Relaxed structures: La2O2S

Biaxial strain was applied to La2O2S in the (0001) plane. Positive strain is tensile. The atoms and the rest of the lattice relaxed, so that the only stress is the imposed one.

La2O2S (P-3m1), relaxed in r2SCAN (VASP):
{"group": "P-3m1", "cell": {"a": 4.054, "c": 6.955}, "sites": [["La", "2d", "1/3", "2/3", 0.2194], ["O", "2d", "1/3", "2/3", 0.8722], ["S", "1b", 0, 0, 0.5]]}

La2O2S (P-3m1), relaxed in LAK (VASP):
{"group": "P-3m1", "cell": {"a": 4.097, "c": 7.034}, "sites": [["La", "2d", "1/3", "2/3", 0.2193], ["O", "2d", "1/3", "2/3", 0.8722], ["S", "1b", 0, 0, 0.5]]}

La2O2S (P-3m1), relaxed in PBE+D3(BJ) (SIESTA):
{"group": "P-3m1", "cell": {"a": 4.05, "c": 6.914}, "sites": [["La", "2d", "1/3", "2/3", 0.2215], ["O", "2d", "1/3", "2/3", 0.8708], ["S", "1b", 0, 0, 0.5]]}

La2O2S (P-3m1), +0.8% biaxial strain in the (0001) plane, relaxed in r2SCAN (VASP):
{"group": "P-3m1", "cell": {"a": 4.087, "c": 6.907}, "sites": [["La", "2d", "1/3", "2/3", 0.2192], ["O", "2d", "1/3", "2/3", 0.8722], ["S", "1b", 0, 0, 0.5]]}

La2O2S (P-3m1), +0.8% biaxial strain in the (0001) plane, relaxed in PBEsol (Quantum ESPRESSO):
{"group": "P-3m1", "cell": {"a": 4.053, "c": 6.828}, "sites": [["La", "2d", "1/3", "2/3", 0.2204], ["O", "2d", "1/3", "2/3", 0.8711], ["S", "1b", 0, 0, 0.5]]}

La2O2S (P-3m1), +0.8% biaxial strain in the (0001) plane, relaxed in LAK (VASP):
{"group": "P-3m1", "cell": {"a": 4.129, "c": 6.985}, "sites": [["La", "2d", "1/3", "2/3", 0.2191], ["O", "2d", "1/3", "2/3", 0.8723], ["S", "1b", 0, 0, 0.5]]}

La2O2S (P-3m1), +0.8% biaxial strain in the (0001) plane, relaxed in PBE+D3(BJ) (SIESTA):
{"group": "P-3m1", "cell": {"a": 4.083, "c": 6.865}, "sites": [["La", "2d", "1/3", "2/3", 0.2213], ["O", "2d", "1/3", "2/3", 0.8703], ["S", "1b", 0, 0, 0.5]]}

La2O2S (P-3m1), +1.6% biaxial strain in the (0001) plane, relaxed in r2SCAN (VASP):
{"group": "P-3m1", "cell": {"a": 4.119, "c": 6.86}, "sites": [["La", "2d", "1/3", "2/3", 0.2191], ["O", "2d", "1/3", "2/3", 0.8721], ["S", "1b", 0, 0, 0.5]]}

La2O2S (P-3m1), +1.6% biaxial strain in the (0001) plane, relaxed in PBEsol (Quantum ESPRESSO):
{"group": "P-3m1", "cell": {"a": 4.085, "c": 6.78}, "sites": [["La", "2d", "1/3", "2/3", 0.2203], ["O", "2d", "1/3", "2/3", 0.8708], ["S", "1b", 0, 0, 0.5]]}

La2O2S (P-3m1), +1.6% biaxial strain in the (0001) plane, relaxed in LAK (VASP):
{"group": "P-3m1", "cell": {"a": 4.162, "c": 6.936}, "sites": [["La", "2d", "1/3", "2/3", 0.2189], ["O", "2d", "1/3", "2/3", 0.8725], ["S", "1b", 0, 0, 0.5]]}

La2O2S (P-3m1), +1.6% biaxial strain in the (0001) plane, relaxed in PBE+D3(BJ) (SIESTA):
{"group": "P-3m1", "cell": {"a": 4.115, "c": 6.819}, "sites": [["La", "2d", "1/3", "2/3", 0.2213], ["O", "2d", "1/3", "2/3", 0.8699], ["S", "1b", 0, 0, 0.5]]}

La2O2S (P-3m1), +2.4% biaxial strain in the (0001) plane, relaxed in r2SCAN (VASP):
{"group": "P-3m1", "cell": {"a": 4.152, "c": 6.813}, "sites": [["La", "2d", "1/3", "2/3", 0.219], ["O", "2d", "1/3", "2/3", 0.8722], ["S", "1b", 0, 0, 0.5]]}

La2O2S (P-3m1), +2.4% biaxial strain in the (0001) plane, relaxed in PBEsol (Quantum ESPRESSO):
{"group": "P-3m1", "cell": {"a": 4.117, "c": 6.732}, "sites": [["La", "2d", "1/3", "2/3", 0.2203], ["O", "2d", "1/3", "2/3", 0.8706], ["S", "1b", 0, 0, 0.5]]}

La2O2S (P-3m1), +2.4% biaxial strain in the (0001) plane, relaxed in LAK (VASP):
{"group": "P-3m1", "cell": {"a": 4.195, "c": 6.886}, "sites": [["La", "2d", "1/3", "2/3", 0.2187], ["O", "2d", "1/3", "2/3", 0.8727], ["S", "1b", 0, 0, 0.5]]}

La2O2S (P-3m1), +2.4% biaxial strain in the (0001) plane, relaxed in PBE+D3(BJ) (SIESTA):
{"group": "P-3m1", "cell": {"a": 4.147, "c": 6.77}, "sites": [["La", "2d", "1/3", "2/3", 0.2213], ["O", "2d", "1/3", "2/3", 0.8697], ["S", "1b", 0, 0, 0.5]]}

La2O2S (P-3m1), +2.4% biaxial strain in the (0001) plane, other dimensions held, relaxed in r2SCAN (VASP):
{"group": "P-3m1", "cell": {"a": 4.152, "c": 6.956}, "sites": [["La", "2d", "1/3", "2/3", 0.2174], ["O", "2d", "1/3", "2/3", 0.874], ["S", "1b", 0, 0, 0.5]]}

La2O2S (P-3m1), +2.4% biaxial strain in the (0001) plane, other dimensions held, relaxed in PBEsol (Quantum ESPRESSO):
{"group": "P-3m1", "cell": {"a": 4.117, "c": 6.876}, "sites": [["La", "2d", "1/3", "2/3", 0.2185], ["O", "2d", "1/3", "2/3", 0.8727], ["S", "1b", 0, 0, 0.5]]}

La2O2S (P-3m1), +2.4% biaxial strain in the (0001) plane, other dimensions held, relaxed in LAK (VASP):
{"group": "P-3m1", "cell": {"a": 4.195, "c": 7.034}, "sites": [["La", "2d", "1/3", "2/3", 0.2172], ["O", "2d", "1/3", "2/3", 0.8742], ["S", "1b", 0, 0, 0.5]]}

La2O2S (P-3m1), +2.4% biaxial strain in the (0001) plane, other dimensions held, relaxed in PBE+D3(BJ) (SIESTA):
{"group": "P-3m1", "cell": {"a": 4.147, "c": 6.914}, "sites": [["La", "2d", "1/3", "2/3", 0.2197], ["O", "2d", "1/3", "2/3", 0.8716], ["S", "1b", 0, 0, 0.5]]}
